Relaxed structures: Pt2S2SeTe

In Pt2S2SeTe, every Pt atom was replaced by Ti, Zr or Mo. Each began in the structure of Pt2S2SeTe, and the atoms and the lattice relaxed within its symmetry.

Pt2S2SeTe (P3m1), relaxed in r2SCAN+rVV10 (our DFT code):
{"group": "P3m1", "cell": {"a": 3.711, "c": 10.595}, "sites": [["Pt", "1b", "1/3", "2/3", 0.027], ["Pt", "1b", "1/3", "2/3", 0.4682], ["S", "1a", 0, 0, 0.3539], ["S", "1c", "2/3", "1/3", 0.1372], ["Se", "1a", 0, 0, 0.9051], ["Te", "1c", "2/3", "1/3", 0.6086]]}

Pt2S2SeTe (P3m1), relaxed in rVV10 (our DFT code):
{"group": "P3m1", "cell": {"a": 3.8, "c": 10.386}, "sites": [["Pt", "1b", "1/3", "2/3", 0.0213], ["Pt", "1b", "1/3", "2/3", 0.4736], ["S", "1a", 0, 0, 0.3554], ["S", "1c", "2/3", "1/3", 0.1358], ["Se", "1a", 0, 0, 0.8957], ["Te", "1c", "2/3", "1/3", 0.6182]]}

Pt2S2SeTe (P3m1), relaxed in LDA (VASP) (doubtful: it relaxed to a cell whose proportions differ from the given one's by over 8%):
{"group": "P3m1", "cell": {"a": 3.732, "c": 9.5}, "sites": [["Pt", "1b", "1/3", "2/3", 0.0192], ["Pt", "1b", "1/3", "2/3", 0.475], ["S", "1a", 0, 0, 0.3513], ["S", "1c", "2/3", "1/3", 0.1393], ["Se", "1a", 0, 0, 0.8884], ["Te", "1c", "2/3", "1/3", 0.6269]]}

Pt2S2SeTe (P3m1), relaxed in rev-vdW-DF2 (CP2K):
{"group": "P3m1", "cell": {"a": 3.757, "c": 10.441}, "sites": [["Pt", "1b", "1/3", "2/3", 0.0263], ["Pt", "1b", "1/3", "2/3", 0.4673], ["S", "1a", 0, 0, 0.352], ["S", "1c", "2/3", "1/3", 0.1388], ["Se", "1a", 0, 0, 0.9008], ["Te", "1c", "2/3", "1/3", 0.6148]]}

Ti2S2SeTe (P3m1), relaxed in r2SCAN+rVV10 (our DFT code):
{"group": "P3m1", "cell": {"a": 3.529, "c": 12.301}, "sites": [["S", "1a", 0, 0, 0.3674], ["S", "1c", "2/3", "1/3", 0.1276], ["Se", "1a", 0, 0, 0.8931], ["Te", "1c", "2/3", "1/3", 0.6227], ["Ti", "1b", "1/3", "2/3", 0.0206], ["Ti", "1b", "1/3", "2/3", 0.4685]]}

Ti2S2SeTe (P3m1), relaxed in LDA (VASP):
{"group": "P3m1", "cell": {"a": 3.43, "c": 11.876}, "sites": [["S", "1a", 0, 0, 0.3608], ["S", "1c", "2/3", "1/3", 0.1336], ["Se", "1a", 0, 0, 0.8874], ["Te", "1c", "2/3", "1/3", 0.6288], ["Ti", "1b", "1/3", "2/3", 0.0212], ["Ti", "1b", "1/3", "2/3", 0.4681]]}

Zr2S2SeTe (P3m1), relaxed in r2SCAN+rVV10 (our DFT code):
{"group": "P3m1", "cell": {"a": 3.775, "c": 12.41}, "sites": [["S", "1a", 0, 0, 0.3679], ["S", "1c", "2/3", "1/3", 0.1264], ["Se", "1a", 0, 0, 0.8869], ["Te", "1c", "2/3", "1/3", 0.6289], ["Zr", "1b", "1/3", "2/3", 0.0161], ["Zr", "1b", "1/3", "2/3", 0.4738]]}

Zr2S2SeTe (P3m1), relaxed in rVV10 (our DFT code):
{"group": "P3m1", "cell": {"a": 3.806, "c": 12.378}, "sites": [["S", "1a", 0, 0, 0.3656], ["S", "1c", "2/3", "1/3", 0.1288], ["Se", "1a", 0, 0, 0.8849], ["Te", "1c", "2/3", "1/3", 0.6311], ["Zr", "1b", "1/3", "2/3", 0.0173], ["Zr", "1b", "1/3", "2/3", 0.4723]]}

Zr2S2SeTe (P3m1), relaxed in LDA (VASP):
{"group": "P3m1", "cell": {"a": 3.677, "c": 12.021}, "sites": [["S", "1a", 0, 0, 0.3631], ["S", "1c", "2/3", "1/3", 0.1307], ["Se", "1a", 0, 0, 0.8795], ["Te", "1c", "2/3", "1/3", 0.6371], ["Zr", "1b", "1/3", "2/3", 0.0151], ["Zr", "1b", "1/3", "2/3", 0.4745]]}

Zr2S2SeTe (P3m1), relaxed in rev-vdW-DF2 (CP2K):
{"group": "P3m1", "cell": {"a": 3.764, "c": 12.384}, "sites": [["S", "1a", 0, 0, 0.3635], ["S", "1c", "2/3", "1/3", 0.1308], ["Se", "1a", 0, 0, 0.8858], ["Te", "1c", "2/3", "1/3", 0.63], ["Zr", "1b", "1/3", "2/3", 0.0185], ["Zr", "1b", "1/3", "2/3", 0.4714]]}

Mo2S2SeTe (P3m1), unstable to distortion according to a learned potential, relaxed in r2SCAN+rVV10 (our DFT code):
{"group": "P3m1", "cell": {"a": 3.302, "c": 12.945}, "sites": [["Mo", "1b", "1/3", "2/3", 0.025], ["Mo", "1b", "1/3", "2/3", 0.4665], ["S", "1a", 0, 0, 0.3546], ["S", "1c", "2/3", "1/3", 0.1395], ["Se", "1a", 0, 0, 0.8933], ["Te", "1c", "2/3", "1/3", 0.6211]]}

Mo2S2SeTe (P3m1), unstable to distortion according to a learned potential, relaxed in LDA (VASP):
{"group": "P3m1", "cell": {"a": 3.226, "c": 12.706}, "sites": [["Mo", "1b", "1/3", "2/3", 0.0289], ["Mo", "1b", "1/3", "2/3", 0.4626], ["S", "1a", 0, 0, 0.3473], ["S", "1c", "2/3", "1/3", 0.1471], ["Se", "1a", 0, 0, 0.8926], ["Te", "1c", "2/3", "1/3", 0.6216]]}

Zr2S2SeTe (P3m1), held on the lattice of Pt2S2SeTe, relaxed in r2SCAN+rVV10 (our DFT code):
{"group": "P3m1", "cell": {"a": 3.711, "c": 10.595}, "sites": [["S", "1a", 0, 0, 0.3524], ["S", "1c", "2/3", "1/3", 0.1413], ["Se", "1a", 0, 0, 0.871], ["Te", "1c", "2/3", "1/3", 0.6457], ["Zr", "1b", "1/3", "2/3", 0.018], ["Zr", "1b", "1/3", "2/3", 0.4717]]}

Zr2S2SeTe (P3m1), held on the lattice of Pt2S2SeTe, relaxed in rVV10 (our DFT code):
{"group": "P3m1", "cell": {"a": 3.8, "c": 10.385}, "sites": [["S", "1a", 0, 0, 0.352], ["S", "1c", "2/3", "1/3", 0.1417], ["Se", "1a", 0, 0, 0.8711], ["Te", "1c", "2/3", "1/3", 0.6457], ["Zr", "1b", "1/3", "2/3", 0.0207], ["Zr", "1b", "1/3", "2/3", 0.4688]]}

Zr2S2SeTe (P3m1), held on the lattice of Pt2S2SeTe, relaxed in LDA (VASP) (doubtful: it relaxed to a cell whose proportions differ from the given one's by over 8%):
{"group": "P3m1", "cell": {"a": 3.732, "c": 9.501}, "sites": [["S", "1a", 0, 0, 0.3478], ["S", "1c", "2/3", "1/3", 0.1454], ["Se", "1a", 0, 0, 0.8677], ["Te", "1c", "2/3", "1/3", 0.6493], ["Zr", "1b", "1/3", "2/3", 0.0255], ["Zr", "1b", "1/3", "2/3", 0.4643]]}
